Relaxed structures: Mg4Pd2Ag3

In Mg4Pd2Ag3, one Mg atom in 16 (next to 7 Ag, 4 Mg and 3 Pd) was replaced by Zn or Cd. All runs used one cell of 36 atoms, in which the atoms and the lattice relaxed.

Mg4Pd2Ag3 (P-3m1), relaxed in PBEsol:
{"group": "P-3m1", "cell": {"a": 4.517, "c": 8.466}, "sites": [["Ag", "1a", 0, 0, 0], ["Ag", "2d", "1/3", "2/3", 0.4439], ["Mg", "2c", 0, 0, 0.3242], ["Mg", "2d", "1/3", "2/3", 0.1107], ["Pd", "2d", "1/3", "2/3", 0.7824]]}

Mg4Pd2Ag3 (P-3m1), relaxed in HSE06:
{"group": "P-3m1", "cell": {"a": 4.564, "c": 8.599}, "sites": [["Ag", "1a", 0, 0, 0], ["Ag", "2d", "1/3", "2/3", 0.4443], ["Mg", "2c", 0, 0, 0.3228], ["Mg", "2d", "1/3", "2/3", 0.1107], ["Pd", "2d", "1/3", "2/3", 0.7848]]}

Zn substituting for Mg (next to 7 Ag, 4 Mg and 3 Pd) in Mg4Pd2Ag3 (P-3m1), 1 in 16, relaxed in r2SCAN:
{"group": "P3m1", "cell": {"a": 9.056, "c": 8.51}, "sites": [["Ag", "1a", 0, 0, 0.0076], ["Ag", "1b", "1/3", "2/3", 0.5611], ["Ag", "1c", "2/3", "1/3", 0.4583], ["Ag", "3d", 0.1707, 0.3413, 0.4368], ["Ag", "3d", 0.3191, 0.1595, 0.5576], ["Ag", "3d", 0.5009, 0.0017, 0.9974], ["Mg", "1a", 0, 0, 0.3391], ["Mg", "1b", "1/3", "2/3", 0.8879], ["Mg", "1c", "2/3", "1/3", 0.1163], ["Mg", "3d", 0.1678, 0.3356, 0.1072], ["Mg", "3d", 0.33, 0.165, 0.8886], ["Mg", "3d", 0.5018, 0.0037, 0.6743], ["Mg", "3d", 0.5026, 0.0053, 0.3212], ["Pd", "1b", "1/3", "2/3", 0.218], ["Pd", "1c", "2/3", "1/3", 0.7929], ["Pd", "3d", 0.1641, 0.3282, 0.777], ["Pd", "3d", 0.3292, 0.1646, 0.2161], ["Zn", "1a", 0, 0, 0.6904]]}

Zn substituting for Mg (next to 7 Ag, 4 Mg and 3 Pd) in Mg4Pd2Ag3 (P-3m1), 1 in 16, relaxed in PBEsol:
{"group": "P3m1", "cell": {"a": 9.006, "c": 8.451}, "sites": [["Ag", "1a", 0, 0, 0.9902], ["Ag", "1b", "1/3", "2/3", 0.54], ["Ag", "1c", "2/3", "1/3", 0.4378], ["Ag", "3d", 0.0024, 0.5012, 0.003], ["Ag", "3d", 0.159, 0.318, 0.4427], ["Ag", "3d", 0.3421, 0.171, 0.5641], ["Mg", "1a", 0, 0, 0.6578], ["Mg", "1b", "1/3", "2/3", 0.8822], ["Mg", "1c", "2/3", "1/3", 0.1118], ["Mg", "3d", 0.0044, 0.5022, 0.327], ["Mg", "3d", 0.0057, 0.5029, 0.6783], ["Mg", "3d", 0.1646, 0.3291, 0.1118], ["Mg", "3d", 0.3361, 0.1681, 0.8934], ["Pd", "1b", "1/3", "2/3", 0.2059], ["Pd", "1c", "2/3", "1/3", 0.7798], ["Pd", "3d", 0.1643, 0.3285, 0.7831], ["Pd", "3d", 0.3286, 0.1643, 0.2253], ["Zn", "1a", 0, 0, 0.3085]]}

Zn substituting for Mg (next to 7 Ag, 4 Mg and 3 Pd) in Mg4Pd2Ag3 (P-3m1), 1 in 16, relaxed in HSE06:
{"group": "P3m1", "cell": {"a": 9.103, "c": 8.576}, "sites": [["Ag", "1a", 0, 0, 0.9933], ["Ag", "1b", "1/3", "2/3", 0.5425], ["Ag", "1c", "2/3", "1/3", 0.4387], ["Ag", "3d", 0.0015, 0.5007, 0.0024], ["Ag", "3d", 0.1602, 0.3205, 0.4432], ["Ag", "3d", 0.3407, 0.1704, 0.562], ["Mg", "1a", 0, 0, 0.6632], ["Mg", "1b", "1/3", "2/3", 0.8847], ["Mg", "1c", "2/3", "1/3", 0.1116], ["Mg", "3d", 0.0035, 0.5017, 0.325], ["Mg", "3d", 0.005, 0.5025, 0.679], ["Mg", "3d", 0.165, 0.33, 0.112], ["Mg", "3d", 0.3355, 0.1677, 0.892], ["Pd", "1b", "1/3", "2/3", 0.2068], ["Pd", "1c", "2/3", "1/3", 0.7824], ["Pd", "3d", 0.165, 0.33, 0.7855], ["Pd", "3d", 0.3294, 0.1647, 0.2208], ["Zn", "1a", 0, 0, 0.311]]}

Cd substituting for Mg (next to 7 Ag, 4 Mg and 3 Pd) in Mg4Pd2Ag3 (P-3m1), 1 in 16, relaxed in r2SCAN:
{"group": "P3m1", "cell": {"a": 9.096, "c": 8.53}, "sites": [["Ag", "1a", 0, 0, 0.008], ["Ag", "1b", "1/3", "2/3", 0.4451], ["Ag", "1c", "2/3", "1/3", 0.5629], ["Ag", "3d", 0.0013, 0.5007, 0.9984], ["Ag", "3d", 0.1668, 0.3335, 0.5517], ["Ag", "3d", 0.3378, 0.1689, 0.4437], ["Cd", "1a", 0, 0, 0.6766], ["Mg", "1a", 0, 0, 0.3299], ["Mg", "1b", "1/3", "2/3", 0.1098], ["Mg", "1c", "2/3", "1/3", 0.8944], ["Mg", "3d", 0.0013, 0.5007, 0.6758], ["Mg", "3d", 0.0028, 0.5014, 0.322], ["Mg", "3d", 0.1656, 0.3313, 0.8871], ["Mg", "3d", 0.3353, 0.1677, 0.1114], ["Pd", "1b", "1/3", "2/3", 0.7838], ["Pd", "1c", "2/3", "1/3", 0.2234], ["Pd", "3d", 0.1662, 0.3324, 0.2131], ["Pd", "3d", 0.3391, 0.1695, 0.7855]]}

Cd substituting for Mg (next to 7 Ag, 4 Mg and 3 Pd) in Mg4Pd2Ag3 (P-3m1), 1 in 16, relaxed in PBEsol:
{"group": "P3m1", "cell": {"a": 9.044, "c": 8.468}, "sites": [["Ag", "1a", 0, 0, 0.0107], ["Ag", "1b", "1/3", "2/3", 0.4474], ["Ag", "1c", "2/3", "1/3", 0.5654], ["Ag", "3d", 0.0022, 0.5011, 0.9975], ["Ag", "3d", 0.1659, 0.3318, 0.5513], ["Ag", "3d", 0.3391, 0.1696, 0.4427], ["Cd", "1a", 0, 0, 0.6785], ["Mg", "1a", 0, 0, 0.3336], ["Mg", "1b", "1/3", "2/3", 0.1111], ["Mg", "1c", "2/3", "1/3", 0.8956], ["Mg", "3d", 0.0024, 0.5012, 0.6741], ["Mg", "3d", 0.0037, 0.5018, 0.3222], ["Mg", "3d", 0.165, 0.3299, 0.8863], ["Mg", "3d", 0.3361, 0.168, 0.111], ["Pd", "1b", "1/3", "2/3", 0.7849], ["Pd", "1c", "2/3", "1/3", 0.2268], ["Pd", "3d", 0.1659, 0.3317, 0.2136], ["Pd", "3d", 0.3397, 0.1698, 0.7832]]}

Cd substituting for Mg (next to 7 Ag, 4 Mg and 3 Pd) in Mg4Pd2Ag3 (P-3m1), 1 in 16, relaxed in HSE06:
{"group": "P3m1", "cell": {"a": 9.142, "c": 8.598}, "sites": [["Ag", "1a", 0, 0, 0.0081], ["Ag", "1b", "1/3", "2/3", 0.4446], ["Ag", "1c", "2/3", "1/3", 0.5633], ["Ag", "3d", 0.0014, 0.5007, 0.9983], ["Ag", "3d", 0.1669, 0.3338, 0.5511], ["Ag", "3d", 0.3376, 0.1688, 0.4445], ["Cd", "1a", 0, 0, 0.6767], ["Mg", "1a", 0, 0, 0.3293], ["Mg", "1b", "1/3", "2/3", 0.109], ["Mg", "1c", "2/3", "1/3", 0.8949], ["Mg", "3d", 0.0014, 0.5007, 0.6763], ["Mg", "3d", 0.0028, 0.5014, 0.3216], ["Mg", "3d", 0.1653, 0.3306, 0.8865], ["Mg", "3d", 0.3354, 0.1677, 0.1119], ["Pd", "1b", "1/3", "2/3", 0.7842], ["Pd", "1c", "2/3", "1/3", 0.2234], ["Pd", "3d", 0.1665, 0.3329, 0.2115], ["Pd", "3d", 0.34, 0.17, 0.7872]]}
